In3Ga3SSe5 (Cm)

The starting structure is that of InSe (R3m), with 1/6 of the Se replaced by S and 1/2 of the In replaced by Ga in one ordered arrangement.

Method
VASP relaxed the cell in HSE06+D3, with PBE PAW potentials (S, Ga_d, Se, In_d), a 450 eV cutoff, Gaussian smearing of 0.02 eV, 25% exact exchange screened at 0.2 1/Å, Pulay mixing, and energies, forces and stresses corrected to twice the k-points along each axis by r2SCAN's change. A copy was also relaxed with r2SCAN+D3(BJ) (our DFT code).

Computing times, on virtual CPUs of a shared AMD EPYC server
Method | k-points | One run
HSE06+D3 (VASP) | 3×3×3 | not given
r2SCAN+D3(BJ) (our DFT code) | 7×7×7 | 2.4 min on 4 CPUs
mBEEF (VASP) | 7×7×7 | not given
r2SCAN+rVV10 (our DFT code) | 7×7×7 | 1.8 min on 2 CPUs
HISS (our DFT code) | 4×4×4 | 95 s on 4 CPUs
One run is the wall time to compute the 12-atom cell from scratch, at fixed geometry with those k-points, plus any analysis of its bands, orbitals and charges, which differs between methods. Semilocal runs correct the energies, forces and stresses of HSE06+D3 (VASP) for a coarse k-mesh, and a single run's time leaves them out.

The formation energy's elemental references include the S8 molecule. HSE06+D3 (VASP): In tests on layered crystals, this functional mostly had a layer's own lattice within 1%, but put the layers 2 to 3% too far apart. The HSE06+D3 k-mesh is coarse, which can put its gap about 0.1 eV off.

Structure
data_In3Ga3SSe5
_symmetry_space_group_name_H-M 'Cm'
_symmetry_Int_Tables_number 8
_cell_length_a 17.049
_cell_length_b 3.851
_cell_length_c 12.144
_cell_angle_alpha 90
_cell_angle_beta 125.14
_cell_angle_gamma 90
loop_
_atom_site_label
_atom_site_fract_x
_atom_site_fract_y
_atom_site_fract_z
S1 0.9169 0 0.2728
Ga1 0.8658 0 0.0462
Ga2 0.992 0 0.0044
Ga3 0.5174 0 0.3697
Se1 0.1607 0 0.1931
Se2 0.8392 0 0.5281
Se3 0.5557 0 0.5987
Se4 0.5013 0 0.8845
Se5 0.2532 0 0.9621
In1 0.655 0 0.3335
In2 0.184 0 0.7021
In3 0.3279 0 0.6626

Properties
Property | HSE06+D3 | r2SCAN+D3(BJ)
Band gap (eV) | 1.58 | 1.15
Formation energy (eV/atom) | n/a | −0.672
Volume per atom (Å³) | 27.17 | 26.68

rVV10 in our DFT code disagrees on the band gap, giving 0.21 eV. Local-orbital LDA in the program CP2K disagrees on the band gap, giving 0.53 eV.

Stability
At 0 K, the machine-learned potential SevenNet-l3i5+D3(BJ) finds no imaginary vibration in a supercell of 24 atoms.